Tetragonal Ba2MgSe2F2 from first principles

This crystal was built from Ba2CdSe2F2 (P-4m2) by replacing Cd by Mg.

How was it computed?
The geometry is from r2SCAN (VASP, 520 eV cutoff) under symmetry constraints. Values from the hybrid HSE06 (VASP), PBEsol (VASP) and the machine-learned potential SevenNet-0+D3(BJ) follow a separate relaxation.

Computing times, on virtual CPUs of a shared Intel Xeon server
Method | k-points | One run
r2SCAN (VASP) | 6×6×3 | not given
PBEsol (VASP) | 6×6×3 | not given
MS0 (VASP) | 6×6×3 | not given
GLLB-SC (GPAW) | 6×6×3 | 1.8 min on 2 CPUs
HSE12 (VASP) | 3×3×2 | not given
HSE06 (VASP) | 4×4×2 | not given
SevenNet-0+D3(BJ) | n/a | under 1 s on 1 CPU
One run is the wall time to compute the 7-atom cell from scratch, at fixed geometry with those k-points, plus any analysis of its bands, orbitals and charges, which differs between methods. Semilocal runs correct the energies, forces and stresses of HSE06 (VASP) for a coarse k-mesh, and a single run's time leaves them out.

The HSE06 k-mesh is coarse, which can put its gap about 0.05 eV off.

Where are the atoms?
The crystal is tetragonal (P-4m2). Its primitive cell in extended XYZ format, in Å:
7
Lattice="4.2278 0 0 0 0 -4.2278 0 9.6255 0" pbc="T T T"
F 2.114 4.813 -2.114
F 0 4.813 0
Se 0 8.069 -2.114
Se 2.114 1.556 0
Mg 0 0 0
Ba 0 3.249 -2.114
Ba 2.114 6.377 0

Ba has 4 F at 2.63 Å; Mg has 4 Se at 2.62 Å.

What does the calculation predict?
Band gap (eV): r2SCAN gives 3.21, HSE06 gives 3.63, PBEsol gives 2.61
Formation energy (eV/atom): r2SCAN gives −2.896, HSE06 gives −2.780, PBEsol gives −2.615, SevenNet-0+D3(BJ) gives −2.636
Volume per atom (Å³): r2SCAN gives 24.58, HSE06 gives 24.61, PBEsol gives 23.92, SevenNet-0+D3(BJ) gives 24.55
Mean static permittivity: PBEsol gives 10.8
Bulk modulus (GPa): r2SCAN gives 49, PBEsol gives 49, SevenNet-0+D3(BJ) gives 49
Harmonic-mean electron mass (m_e): r2SCAN gives 0.387, PBEsol gives 0.341

In r2SCAN the gap is direct; the valence edge is mainly Se p. GLLB-SC in the program GPAW disagrees on the band gap, giving 5.10 eV.

What is known of its stability?
At 0 K, PBEsol finds no imaginary vibration at the zone centre.